Relaxed structures: Ca2Al2O5

In Ca2Al2O5, one Al atom in 8 (4-fold site) was replaced by C or Nb. All runs used one cell of 36 atoms, in which the atoms and the lattice relaxed.

C substituting for Al (4-fold site) in Ca2Al2O5 (Ima2), 1 in 8, spin-polarized, relaxed in HSE06:
36
Lattice="0 5.2713 -5.2102 0 -5.317 -5.2585 -7.2994 2.6357 -2.6051" pbc="T T T"
O -5.184 2.759 -10.623
Al -3.65 2.186 -10.011
O -3.65 0.428 -9.9
O -7.157 1.287 -9.207
O -0.143 1.287 -9.207
O -3.65 2.236 -8.219
O -5.293 -0.325 -7.86
O -2.006 -0.325 -7.86
Al -7.162 -0.06 -7.926
Al -0.138 -0.06 -7.926
Al -3.65 0.411 -7.934
Ca -5.768 2.835 -7.893
Ca -1.531 2.835 -7.893
Ca -5.679 -2.682 -7.81
Ca -1.62 -2.682 -7.81
O -4.814 5.183 -7.743
O -7.23 1.334 -6.589
O -0.069 1.334 -6.589
O -7.235 6.569 -6.606
O -3.65 0.664 -6.054
O -2.116 -2.513 -5.413
Ca -5.65 -0.223 -5.379
Ca -1.65 -0.223 -5.379
O -5.214 2.918 -5.4
O -2.085 2.918 -5.4
Al -7.025 2.662 -5.292
Al -0.274 2.662 -5.292
Ca -5.674 5.258 -5.338
Ca -1.625 5.258 -5.338
Al -3.65 2.175 -5.202
O -7.159 1.326 -4.002
O -0.14 1.326 -4.002
O -3.65 1.682 -3.425
C -3.65 0.272 -3.082
O -2.486 -0.088 -2.532
O -0.065 1.297 -1.396

C substituting for Al (4-fold site) in Ca2Al2O5 (Ima2), 1 in 8, spin-polarized, relaxed in PBEsol:
36
Lattice="0 5.2831 -5.2083 0 -5.3315 -5.2593 -7.236 2.6416 -2.6042" pbc="T T T"
O -5.167 2.782 -10.632
Al -3.618 2.211 -10.021
O -3.618 0.441 -9.911
O -7.076 1.292 -9.203
O -0.16 1.292 -9.203
O -3.618 2.246 -8.22
O -5.258 -0.342 -7.862
O -1.978 -0.342 -7.862
Al -7.148 -0.057 -7.923
Al -0.088 -0.057 -7.923
Al -3.618 0.408 -7.945
Ca -5.721 2.832 -7.873
Ca -1.515 2.832 -7.873
Ca -5.631 -2.668 -7.829
Ca -1.605 -2.668 -7.829
O -4.786 5.148 -7.744
O -7.178 1.338 -6.585
O -0.058 1.338 -6.585
O -7.141 6.584 -6.602
O -3.618 0.669 -6.061
O -2.069 -2.502 -5.424
Ca -5.602 -0.214 -5.389
Ca -1.634 -0.214 -5.389
O -5.177 2.942 -5.388
O -2.059 2.942 -5.388
Al -6.998 2.67 -5.289
Al -0.238 2.67 -5.289
Ca -5.63 5.257 -5.319
Ca -1.606 5.257 -5.319
Al -3.618 2.181 -5.194
O -7.084 1.331 -3.999
O -0.152 1.331 -3.999
O -3.618 1.661 -3.414
C -3.618 0.236 -3.08
O -2.45 -0.135 -2.536
O -0.095 1.301 -1.394

C substituting for Al (4-fold site) in Ca2Al2O5 (Ima2), 1 in 8, spin-polarized, relaxed in r2SCAN:
36
Lattice="0 5.2718 -5.2079 0 -5.3105 -5.2491 -7.3037 2.6359 -2.604" pbc="T T T"
O -5.192 2.765 -10.612
Al -3.652 2.196 -10.007
O -3.652 0.435 -9.896
O -7.163 1.294 -9.198
O -0.14 1.294 -9.198
O -3.652 2.244 -8.212
O -5.298 -0.314 -7.858
O -2.005 -0.314 -7.858
Al -7.172 -0.053 -7.917
Al -0.131 -0.053 -7.917
Al -3.652 0.415 -7.927
Ca -5.773 2.831 -7.885
Ca -1.531 2.831 -7.885
Ca -5.679 -2.674 -7.805
Ca -1.625 -2.674 -7.805
O -4.822 5.171 -7.735
O -7.235 1.337 -6.582
O -0.069 1.337 -6.582
O -7.234 6.57 -6.602
O -3.652 0.668 -6.047
O -2.112 -2.506 -5.404
Ca -5.654 -0.21 -5.367
Ca -1.65 -0.21 -5.367
O -5.221 2.923 -5.396
O -2.083 2.923 -5.396
Al -7.034 2.664 -5.287
Al -0.27 2.664 -5.287
Ca -5.681 5.26 -5.33
Ca -1.623 5.26 -5.33
Al -3.652 2.185 -5.198
O -7.157 1.327 -3.997
O -0.147 1.327 -3.997
O -3.652 1.687 -3.423
C -3.652 0.253 -3.078
O -2.482 -0.101 -2.527
O -0.07 1.298 -1.394

Nb substituting for Al (4-fold site) in Ca2Al2O5 (Ima2), 1 in 8, relaxed in HSE06:
36
Lattice="0 5.3637 -5.3129 0 -5.3056 -5.2528 -7.3834 2.6819 -2.6564" pbc="T T T"
O -3.692 0.476 -10.923
O -5.274 2.922 -10.704
Al -3.692 2.23 -10.357
O -7.272 1.402 -9.284
O -0.112 1.402 -9.284
O -3.692 1.986 -8.574
O -5.299 -0.243 -7.988
O -2.085 -0.243 -7.988
Al -7.288 0.04 -7.969
Al -0.096 0.039 -7.969
Ca -5.799 2.886 -8.008
Ca -1.585 2.886 -8.008
Ca -5.774 -2.542 -7.881
Ca -1.61 -2.542 -7.881
O -5.529 5.314 -7.874
Al -3.692 0.427 -7.737
O -7.269 1.367 -6.674
O -0.115 1.367 -6.674
O -3.692 0.716 -5.985
O -5.298 2.996 -5.581
O -2.086 2.996 -5.581
O -2.11 -2.442 -5.391
Ca -5.798 -0.112 -5.353
Ca -1.585 -0.112 -5.353
Al -7.284 2.719 -5.36
Al -0.1 2.719 -5.36
Al -3.692 2.336 -5.271
Ca -5.895 5.283 -5.335
Ca -1.489 5.283 -5.335
O -7.188 1.377 -4.035
O -0.195 1.377 -4.035
O -7.378 4.036 -4.017
O -0.006 4.036 -4.017
O -3.692 1.933 -3.548
O -1.855 -0.05 -2.562
Nb -3.692 0.379 -2.349

Nb substituting for Al (4-fold site) in Ca2Al2O5 (Ima2), 1 in 8, relaxed in PBEsol:
36
Lattice="0 5.3546 -5.2995 0 -5.3031 -5.2461 -7.3617 2.6773 -2.6497" pbc="T T T"
O -3.681 0.428 -10.875
O -5.298 2.917 -10.666
Al -3.681 2.228 -10.379
O -7.252 1.397 -9.263
O -0.11 1.397 -9.263
O -3.681 1.996 -8.574
O -5.294 -0.253 -7.991
O -2.068 -0.253 -7.991
Al -7.311 0.037 -7.953
Al -0.05 0.037 -7.953
Ca -5.78 2.868 -7.993
Ca -1.582 2.868 -7.993
Ca -5.754 -2.531 -7.874
Ca -1.608 -2.531 -7.874
O -5.502 5.285 -7.84
Al -3.681 0.42 -7.749
O -7.249 1.365 -6.655
O -0.113 1.365 -6.655
O -7.348 6.701 -6.657
O -3.681 0.709 -5.987
O -5.297 2.995 -5.565
O -2.065 2.995 -5.565
O -2.064 -2.437 -5.367
Ca -5.78 -0.099 -5.354
Ca -1.582 -0.099 -5.354
Al -3.681 2.339 -5.274
Al -7.261 2.71 -5.346
Al -0.1 2.71 -5.346
Ca -5.884 5.268 -5.305
Ca -1.478 5.268 -5.305
O -7.15 1.371 -4.021
O -0.211 1.371 -4.021
O -3.681 1.916 -3.544
O -1.86 -0.07 -2.54
Nb -3.681 0.401 -2.312
O -0.013 1.347 -1.357

Nb substituting for Al (4-fold site) in Ca2Al2O5 (Ima2), 1 in 8, relaxed in r2SCAN:
36
Lattice="0 5.3579 -5.3075 0 -5.3044 -5.2521 -7.3905 2.6789 -2.6538" pbc="T T T"
O -3.695 0.459 -10.904
O -5.288 2.909 -10.691
Al -3.695 2.224 -10.356
O -7.281 1.398 -9.277
O -0.109 1.398 -9.277
O -3.695 1.976 -8.573
O -5.306 -0.246 -7.986
O -2.084 -0.246 -7.986
Al -7.3 0.037 -7.963
Al -0.091 0.037 -7.963
Ca -5.8 2.88 -8.006
Ca -1.591 2.88 -8.006
Ca -5.777 -2.545 -7.881
Ca -1.613 -2.545 -7.881
O -5.539 5.304 -7.871
Al -3.695 0.418 -7.736
O -7.273 1.365 -6.669
O -0.118 1.365 -6.669
O -3.695 0.714 -5.983
O -5.306 2.993 -5.574
O -2.085 2.993 -5.574
O -2.103 -2.448 -5.384
Al -7.287 2.715 -5.357
Al -0.103 2.715 -5.357
Ca -5.803 -0.109 -5.348
Ca -1.588 -0.109 -5.348
Al -3.695 2.338 -5.27
Ca -5.903 5.283 -5.327
Ca -1.487 5.283 -5.327
O -7.195 1.376 -4.031
O -0.196 1.376 -4.031
O -7.388 4.031 -4.013
O -0.002 4.031 -4.013
O -3.695 1.935 -3.546
O -1.852 -0.054 -2.564
Nb -3.695 0.377 -2.34
